Relaxed structures: Ti3Pt2NiGe3

Biaxial strain was applied to Ti3Pt2NiGe3 in the (001) plane. Positive strain is tensile. The atoms and the rest of the lattice relaxed, so that the only stress is the imposed one.

Ti3Pt2NiGe3 (I-4m2), relaxed in r2SCAN (VASP):
{"group": "I-4m2", "cell": {"a": 4.117, "c": 17.709}, "sites": [["Ge", "2b", 0, 0, 0.5], ["Ge", "4e", 0, 0, 0.1721], ["Ni", "2d", 0, 0.5, 0.75], ["Pt", "4f", 0, 0.5, 0.086], ["Ti", "2a", 0, 0, 0], ["Ti", "4e", 0, 0, 0.327]]}

Ti3Pt2NiGe3 (I-4m2), +1.2% biaxial strain in the (001) plane, relaxed in r2SCAN (VASP):
{"group": "I-4m2", "cell": {"a": 4.166, "c": 17.484}, "sites": [["Ge", "2b", 0, 0, 0.5], ["Ge", "4e", 0, 0, 0.1717], ["Ni", "2d", 0, 0.5, 0.75], ["Pt", "4f", 0, 0.5, 0.0858], ["Ti", "2a", 0, 0, 0], ["Ti", "4e", 0, 0, 0.3273]]}

Ti3Pt2NiGe3 (I-4m2), +1.2% biaxial strain in the (001) plane, relaxed in PBE (GPAW):
{"group": "I-4m2", "cell": {"a": 4.192, "c": 17.599}, "sites": [["Ge", "2b", 0, 0, 0.5], ["Ge", "4e", 0, 0, 0.1718], ["Ni", "2d", 0, 0.5, 0.75], ["Pt", "4f", 0, 0.5, 0.0858], ["Ti", "2a", 0, 0, 0], ["Ti", "4e", 0, 0, 0.3274]]}

Ti3Pt2NiGe3 (I-4m2), +2.4% biaxial strain in the (001) plane, relaxed in r2SCAN (VASP):
{"group": "I-4m2", "cell": {"a": 4.216, "c": 17.271}, "sites": [["Ge", "2b", 0, 0, 0.5], ["Ge", "4e", 0, 0, 0.1713], ["Ni", "2d", 0, 0.5, 0.75], ["Pt", "4f", 0, 0.5, 0.0856], ["Ti", "2a", 0, 0, 0], ["Ti", "4e", 0, 0, 0.3276]]}

Ti3Pt2NiGe3 (I-4m2), +2.4% biaxial strain in the (001) plane, relaxed in PBE (GPAW):
{"group": "I-4m2", "cell": {"a": 4.242, "c": 17.378}, "sites": [["Ge", "2b", 0, 0, 0.5], ["Ge", "4e", 0, 0, 0.1713], ["Ni", "2d", 0, 0.5, 0.75], ["Pt", "4f", 0, 0.5, 0.0856], ["Ti", "2a", 0, 0, 0], ["Ti", "4e", 0, 0, 0.3278]]}

Ti3Pt2NiGe3 (I-4m2), +3.6% biaxial strain in the (001) plane, other dimensions held, relaxed in r2SCAN (VASP):
{"group": "I-4m2", "cell": {"a": 4.265, "c": 17.71}, "sites": [["Ge", "2b", 0, 0, 0.5], ["Ge", "4e", 0, 0, 0.1714], ["Ni", "2d", 0, 0.5, 0.75], ["Pt", "4f", 0, 0.5, 0.0855], ["Ti", "2a", 0, 0, 0], ["Ti", "4e", 0, 0, 0.328]]}

Ti3Pt2NiGe3 (I-4m2), +3.6% biaxial strain in the (001) plane, other dimensions held, relaxed in PBE (GPAW):
{"group": "I-4m2", "cell": {"a": 4.292, "c": 17.833}, "sites": [["Ge", "2b", 0, 0, 0.5], ["Ge", "4e", 0, 0, 0.1715], ["Ni", "2d", 0, 0.5, 0.75], ["Pt", "4f", 0, 0.5, 0.0855], ["Ti", "2a", 0, 0, 0], ["Ti", "4e", 0, 0, 0.3281]]}
